Relaxed structures: Cd2SSe

In Cd2SSe, every Cd atom was replaced by Mg, Zn or Hg. Each began in the structure of Cd2SSe, and the atoms and the lattice relaxed within its symmetry.

Cd2SSe (R3m), relaxed in LDA (VASP):
{"group": "R3m", "cell": {"a": 4.168, "c": 20.458}, "sites": [["Cd", "3a", 0, 0, 0.5035], ["Cd", "3a", 0, 0, 0.9963], ["S", "3a", 0, 0, 0.8742], ["Se", "3a", 0, 0, 0.376]]}

Mg2SSe (R3m), relaxed in LDA (VASP):
{"group": "R3m", "cell": {"a": 4.056, "c": 19.904}, "sites": [["Mg", "3a", 0, 0, 0.5037], ["Mg", "3a", 0, 0, 0.9962], ["S", "3a", 0, 0, 0.8743], ["Se", "3a", 0, 0, 0.3759]]}

Zn2SSe (R3m), relaxed in LDA (VASP):
{"group": "R3m", "cell": {"a": 3.847, "c": 18.866}, "sites": [["S", "3a", 0, 0, 0.8745], ["Se", "3a", 0, 0, 0.3757], ["Zn", "3a", 0, 0, 0.5038], ["Zn", "3a", 0, 0, 0.9961]]}

Hg2SSe (R3m), held on the lattice of Cd2SSe, relaxed in LDA (VASP):
{"group": "R3m", "cell": {"a": 4.168, "c": 20.458}, "sites": [["Hg", "3a", 0, 0, 0.5038], ["Hg", "3a", 0, 0, 0.996], ["S", "3a", 0, 0, 0.8741], ["Se", "3a", 0, 0, 0.3762]]}
